Relaxed structures: Na2CoFeF6

Films of Na2CoFeF6 with (110) faces were cut to different thicknesses. Each has the bulk's composition, and bare surfaces. Indices refer to the conventional cell of the ordered crystal (C2/m). The in-plane lattice was held at the bulk's, and all atoms relaxed.

The (110) surface of Na2CoFeF6 (C2/m), 8.9 Å film, spin-polarized, relaxed in PBE:
30
Lattice="7.548 0.0004 0 -0.0385 5.4113 0 0 0 21.1424" pbc="T T F"
F 3.918 4.406 6.582
F 7.329 4.398 6.59
Na 1.889 3.409 6.997
F 5.639 1.293 7.08
Co 3.836 0.578 7.642
Fe 7.41 0.558 7.642
Na 5.565 3.38 7.784
F 1.875 0.054 7.957
F 0.336 2.348 8.499
F 3.4 2.368 8.566
F 4.17 0.032 9.616
F 7.134 5.39 9.604
Na 1.911 4.454 10.027
F 5.705 2.459 10.177
Fe 0 1.782 10.571
Co 3.774 1.782 10.571
F 1.844 1.105 10.966
Na 5.599 4.521 11.115
F 3.379 3.532 11.526
F 0.375 3.586 11.538
F 4.148 1.196 12.576
F 7.212 1.216 12.644
F 5.673 3.51 13.185
Na 1.983 0.184 13.359
Fe 0.138 3.006 13.501
Co 3.712 2.986 13.5
Na 5.66 0.154 14.145
F 1.909 2.271 14.063
F 0.18 4.577 14.552
F 3.592 4.569 14.561
